Crystal record: Hg4S2SeTe (R3m)

This crystal was built from Zn4S2SeTe (R3m; itself made from ZnS by substitution) by replacing Zn by Hg.

Structure relaxed by PBE in the program VASP. Relaxed separately: the machine-learned potential PET-OMAD-S.

Computing times, on virtual CPUs of a shared server
Method | k-points | One run
PBE (VASP) | 6×6×6 | 2.1 min on 2 CPUs
PET-OMAD-S | n/a | under 1 s on 1 CPU
One run is the wall time to compute the 8-atom cell from scratch, at fixed geometry with those k-points, plus any analysis of its bands, orbitals and charges, which differs between methods.

The formation energy's elemental references include the S8 molecule.

Property | PBE | PET-OMAD-S
Formation energy (eV/atom) | −0.128 | −0.154
Volume per atom (Å³) | 30.29 | 28.34
Bulk modulus (GPa) | n/a | 50

It has no band gap in PBE. mBJ in the program VASP has no result, as it failed a test of convergence.

At 0 K, PET-OMAD-S finds no imaginary vibration in a supercell of 32 atoms.

data_Hg4S2SeTe
_symmetry_space_group_name_H-M 'R3m'
_symmetry_Int_Tables_number 160
_cell_length_a 4.402
_cell_length_b 4.402
_cell_length_c 43.331
_cell_angle_alpha 90
_cell_angle_beta 90
_cell_angle_gamma 120
loop_
_atom_site_label
_atom_site_fract_x
_atom_site_fract_y
_atom_site_fract_z
S1 0 0 0.5667
S2 0 0 0.3113
Hg1 0 0 0.9955
Hg2 0 0 0.7467
Hg3 0 0 0.5075
Hg4 0 0 0.2513
Se1 0 0 0.0583
Te1 0 0 0.8128